Relaxed structures: In2GaAl2P5

Biaxial strain was applied to In2GaAl2P5 in the (010) plane. Positive strain is tensile. Indices refer to the conventional cell of the ordered crystal (Cm). The atoms and the rest of the lattice relaxed, so that the only stress is the imposed one.

In2GaAl2P5 (Cm), -1% biaxial strain in the (010) plane, relaxed in PBE (VASP):
{"group": "Cm", "cell": {"a": 13.171, "b": 4.041, "c": 9.744, "beta": 119.35}, "sites": [["Al", "2a", 0.1017, 0.5, 0.4009], ["Al", "2a", 0.3938, 0, 0.5889], ["Ga", "2a", 0.3077, 0.5, 0.213], ["In", "2a", 0.0039, 0, 0.0032], ["In", "2a", 0.1958, 0, 0.797], ["P", "2a", 0.1133, 0.5, 0.1663], ["P", "2a", 0.1973, 0, 0.5354], ["P", "2a", 0.2989, 0.5, 0.9649], ["P", "2a", 0.4053, 0, 0.3521], ["P", "2a", 0.4824, 0.5, 0.7281]]}

In2GaAl2P5 (Cm), -2% biaxial strain in the (010) plane, relaxed in PBE (VASP):
{"group": "Cm", "cell": {"a": 13.038, "b": 4.069, "c": 9.645, "beta": 119.35}, "sites": [["Al", "2a", 0.1021, 0.5, 0.4019], ["Al", "2a", 0.3942, 0, 0.5895], ["Ga", "2a", 0.3084, 0.5, 0.214], ["In", "2a", 0.0048, 0, 0.0041], ["In", "2a", 0.1964, 0, 0.798], ["P", "2a", 0.1129, 0.5, 0.1657], ["P", "2a", 0.1966, 0, 0.5344], ["P", "2a", 0.2984, 0.5, 0.9642], ["P", "2a", 0.4048, 0, 0.3514], ["P", "2a", 0.4815, 0.5, 0.7269]]}

In2GaAl2P5 (Cm), -3% biaxial strain in the (010) plane, relaxed in PBE (VASP):
{"group": "Cm", "cell": {"a": 12.905, "b": 4.099, "c": 9.547, "beta": 119.35}, "sites": [["Al", "2a", 0.1055, 0.5, 0.4097], ["Al", "2a", 0.3974, 0, 0.597], ["Ga", "2a", 0.1908, 0, 0.7849], ["In", "2a", 0.303, 0.5, 0.201], ["In", "2a", 0.4942, 0.5, 0.9949], ["P", "2a", 0.0195, 0, 0.2745], ["P", "2a", 0.0957, 0.5, 0.6495], ["P", "2a", 0.2021, 0, 0.0366], ["P", "2a", 0.3043, 0.5, 0.4668], ["P", "2a", 0.3875, 0, 0.835]]}

In2GaAl2P5 (Cm), -3% biaxial strain in the (010) plane, other dimensions held, relaxed in PBE (VASP):
{"group": "Cm", "cell": {"a": 12.905, "b": 4.015, "c": 9.547, "beta": 119.35}, "sites": [["Al", "2a", 0.102, 0.5, 0.402], ["Al", "2a", 0.3941, 0, 0.5894], ["Ga", "2a", 0.3087, 0.5, 0.2146], ["In", "2a", 0.0047, 0, 0.0038], ["In", "2a", 0.1963, 0, 0.7977], ["P", "2a", 0.1132, 0.5, 0.1659], ["P", "2a", 0.1964, 0, 0.5342], ["P", "2a", 0.2985, 0.5, 0.9646], ["P", "2a", 0.4048, 0, 0.3513], ["P", "2a", 0.4812, 0.5, 0.7266]]}
